Hf5CoBi3 (P63/mcm)

The starting structure is that of Hf5NiSb3 (P63/mcm), with Ni replaced by Co, and Sb replaced by Bi.

VASP relaxed the atoms and the lattice in PBE, with PBE PAW potentials (Co, Hf_pv, Bi), a 520 eV cutoff, Gaussian smearing of 0.1 eV and 4×4×5 k-points along the computed cell's own vectors. The spins are collinear and spin–orbit coupling is left out, so no moment has an orbital part. An atom's moment is the part within a sphere round it, so the atoms' moments needn't add up to the cell's.

Computing times, on virtual CPUs of a shared server
Method | k-points | Work | Runs | Total CPU time
PBE (VASP) | 4×4×5 | 1 cell of 18 atoms, relaxed | 4 | 92 min
A total includes any relaxation, mostly from another method's geometry, and further runs for band edges, spin states, other properties or references, whose cells and meshes can differ.

The PBE formation energy is against the pure elements, each relaxed by the same method, and has no fitted corrections. In a test on known compounds, such values lay typically 0.05 eV per atom from measured enthalpies, and over 0.18 in one case of ten. It doesn't show whether the crystal is stable against other compounds.

The crystal is hexagonal, P63/mcm (No. 193), with a = 8.824 Å, c = 5.805 Å. These and the sites are of the conventional cell, and the computed one has 18 atoms.

Element | Site | Position | Spin moment in PBE (μB)
Co | 2b | 0, 0, 0 | 0.00
Hf | 4d | 1/3, 2/3, 0 | 0.00
Hf | 6g | 0, 0.2400, 1/4 | 0.00
Bi | 6g | 0, 0.6062, 1/4 | 0.00

Net spin moment of the 18-atom cell: PBE gives 0.00 μB
Formation energy: PBE gives −0.175 eV/atom
Volume: PBE gives 21.75 Å³ per atom

In PBE the state given has no atom with a moment of 0.1 μB or more, and no gap or one of under 0.1 eV. Its spins started with sizes of 2.5 μB on Co. The crystal was first relaxed from a start with parallel spins, and one other pattern of signs was then tried at that geometry. That ended with much the same moments as the first. An order that wasn't tried may lie lower. The relaxation kept the symmetry of the atoms and their starting spins. Any distortions of under 0.02 Å were then averaged out.